Relaxed structures: PbSiCSn

Hydrostatic pressure was applied to PbSiCSn. The atoms and the lattice relaxed at each pressure.

PbSiCSn (P3m1), unstable to distortion according to a learned potential, relaxed in rev-vdW-DF2 (Quantum ESPRESSO):
{"group": "P3m1", "cell": {"a": 3.308, "c": 17.699}, "sites": [["C", "1a", 0, 0, 0.2192], ["C", "1c", "2/3", "1/3", 0.0407], ["Pb", "1b", "1/3", "2/3", 0.8488], ["Pb", "1c", "2/3", "1/3", 0.4807], ["Si", "1a", 0, 0, 0.3228], ["Si", "1b", "1/3", "2/3", 0.0084], ["Sn", "1c", "2/3", "1/3", 0.1674], ["Sn", "1c", "2/3", "1/3", 0.664]]}

PbSiCSn (P3m1), at 0.5 GPa, relaxed in rev-vdW-DF2 (Quantum ESPRESSO):
{"group": "P3m1", "cell": {"a": 3.302, "c": 17.634}, "sites": [["C", "1a", 0, 0, 0.2195], ["C", "1c", "2/3", "1/3", 0.0403], ["Pb", "1b", "1/3", "2/3", 0.848], ["Pb", "1c", "2/3", "1/3", 0.4809], ["Si", "1a", 0, 0, 0.3234], ["Si", "1b", "1/3", "2/3", 0.0079], ["Sn", "1c", "2/3", "1/3", 0.1675], ["Sn", "1c", "2/3", "1/3", 0.6644]]}

PbSiCSn (P3m1), at 1 GPa, relaxed in rev-vdW-DF2 (Quantum ESPRESSO):
{"group": "P3m1", "cell": {"a": 3.295, "c": 17.554}, "sites": [["C", "1a", 0, 0, 0.2198], ["C", "1c", "2/3", "1/3", 0.0398], ["Pb", "1b", "1/3", "2/3", 0.8469], ["Pb", "1c", "2/3", "1/3", 0.4816], ["Si", "1a", 0, 0, 0.3241], ["Si", "1b", "1/3", "2/3", 0.0073], ["Sn", "1c", "2/3", "1/3", 0.1675], ["Sn", "1c", "2/3", "1/3", 0.665]]}

PbSiCSn (P3m1), at 2 GPa, relaxed in rev-vdW-DF2 (Quantum ESPRESSO):
{"group": "P3m1", "cell": {"a": 3.282, "c": 17.433}, "sites": [["C", "1a", 0, 0, 0.2203], ["C", "1c", "2/3", "1/3", 0.0392], ["Pb", "1b", "1/3", "2/3", 0.8458], ["Pb", "1c", "2/3", "1/3", 0.4822], ["Si", "1a", 0, 0, 0.3252], ["Si", "1b", "1/3", "2/3", 0.0066], ["Sn", "1c", "2/3", "1/3", 0.1674], ["Sn", "1c", "2/3", "1/3", 0.6654]]}
